Crystal record: MoPt2Ni (P4/mmm)

This crystal was built from MoRu2Ni (P4/mmm) by replacing Ru by Pt.

Structure relaxed by r2SCAN in our DFT code. Relaxed separately: the hybrid HSE06 (our DFT code) and PBEsol (our DFT code).

Computing times, on virtual CPUs of a shared AMD EPYC server
Method | k-points | One run
r2SCAN (our DFT code) | 10×10×10 | 67 s on 1 CPU
r2SCAN (VASP) | 10×10×10 | not given
PBEsol (our DFT code) | 10×10×10 | 48 s on 1 CPU
r2SCAN+rVV10 (our DFT code) | 10×10×10 | 41 s on 1 CPU
HSE12s (our DFT code) | 8×8×8 | 47 s on 6 CPUs
HSE06 (our DFT code) | 8×8×8 | 2.9 min on 6 CPUs
PBEsol+DMFT (w2dynamics) | 16×16×16 | not given
One run is the wall time to compute the 4-atom cell from scratch, at fixed geometry with those k-points, plus any analysis of its bands, orbitals and charges, which differs between methods. DMFT's k-points and times are for primitive cells, which can have fewer atoms, and one run covers its bands and all the iterations of its loop.

r2SCAN tends to overstate a metal's moments. HSE06 tends to make a metal's bands too wide and its moments too large, so a GGA is often nearer to measurement. The density of states is a broadened average over interpolated bands, and can be 20% or more from the value at the Fermi level itself. The spins were started parallel, and another order may lie lower.

data_MoPt2Ni
_symmetry_space_group_name_H-M 'P4/mmm'
_symmetry_Int_Tables_number 123
_cell_length_a 3.846
_cell_length_b 3.846
_cell_length_c 3.861
_cell_angle_alpha 90
_cell_angle_beta 90
_cell_angle_gamma 90
loop_
_atom_site_label
_atom_site_fract_x
_atom_site_fract_y
_atom_site_fract_z
Ni1 0.5 0.5 0
Mo1 0 0 0
Pt1 0 0.5 0.5

Formation energy (eV/atom): r2SCAN gives −0.099, HSE06 gives −0.100, PBEsol gives −0.095
Spin moment per atom (μB): r2SCAN gives 0.50, HSE06 gives 0.53, PBEsol gives 0.32
Volume per atom (Å³): r2SCAN gives 14.28, HSE06 gives 14.20, PBEsol gives 13.98
Bulk modulus (GPa): HSE06 gives 190, PBEsol gives 268
Density of states at E_F (states/eV per atom): r2SCAN gives 0.75, HSE06 gives 0.47, PBEsol gives 1.30
Shear modulus (GPa): HSE06 gives 106, PBEsol gives 103

It has no band gap in r2SCAN, and the states at the Fermi level are mainly Mo d, Pt d and Ni d. It has none in HSE12s or HSE06 either. The hybrid HSE12s in our DFT code disagrees on the spin moment per atom, giving 1.03 μB. LDA in the program VASP disagrees on the spin moment per atom, giving 0.00 μB. Dynamical mean-field theory (PBEsol+DMFT in w2dynamics; U = 3.2 eV and J = 0.53 eV on Mo d; U = 8.5 eV and J = 0.93 eV on Ni d) describes the paramagnet at 600 K. Such results depend on U and J. The paramagnet is a Fermi liquid. It has a mass enhancement of 1.4 and no large unscreened d moment.

At 0 K, r2SCAN finds no imaginary vibration at the zone centre.